Computed properties of Nb5CrW4 (Cm)

Nb5CrW4 was derived from V3W2 (C2/m) by replacing V by Cr, then replacing 83.3% of the Cr by Nb in an ordered pattern.

Structure relaxed by r2SCAN in our DFT code. Also run on that structure: the hybrid HSE06 (our DFT code). Relaxed separately: PBEsol (our DFT code) and the machine-learned potential MACE-MPA-0.

Computing times, on virtual CPUs of a shared AMD EPYC server
Method | k-points | One run
r2SCAN (our DFT code) | 8×8×6 | 4 min on 1 CPU
r2SCAN (VASP) | 8×8×6 | not given
PBEsol (our DFT code) | 8×8×6 | 2.2 min on 1 CPU
r2SCAN (our DFT code, second run) | 8×8×6 | 2.5 min on 1 CPU
HSE06 (our DFT code) | 8×8×6 | 2.2 min on 12 CPUs
MACE-MPA-0 | n/a | under 1 s on 1 CPU
One run is the wall time to compute the 10-atom cell from scratch, at fixed geometry with those k-points, plus any analysis of its bands, orbitals and charges, which differs between methods.

The properties listed below are for a state with no moment on Cr. HSE06 tends to make a metal's bands too wide and its moments too large, so a GGA is often nearer to measurement. The density of states is a broadened average over interpolated bands, and can be 20% or more from the value at the Fermi level itself.

The crystal is monoclinic (Cm). Its primitive cell in fractional coordinates:
a, b, c = 7.003, 7.003, 5.541 Å; α, β, γ = 97.6°, 97.6°, 37.68°
Nb 0.1008 0.1008 0.4504
Nb 0.8988 0.8988 0.5503
Nb 0.9062 0.9062 0.0482
Nb 0.2959 0.2959 0.8505
Nb 0.6972 0.6972 0.1472
Cr 0.0967 0.0967 0.9467
W 0.3017 0.3017 0.3502
W 0.6981 0.6981 0.6508
W 0.4986 0.4986 0.2502
W 0.506 0.506 0.7554

At 0 K, MACE-MPA-0 finds no imaginary vibration in a supercell of 80 atoms. Its r2SCAN energy of mixing from Cr3W2 and Nb3W2 in the C2/m structure is +9 meV/atom.

Method | Formation energy (eV/atom) | Volume per atom (Å³) | Density of states within 0.4 eV of E_F (states/eV per atom)
r2SCAN | 0.018 | 16.44 | 0.71
HSE06 | n/a | n/a | 0.60
PBEsol | −0.014 | 16.10 | 0.70
MACE-MPA-0 | −0.021 | 16.63 | n/a

It has no band gap in r2SCAN, and the states at the Fermi level are mainly Nb d and W d. It has none in HSE06 either.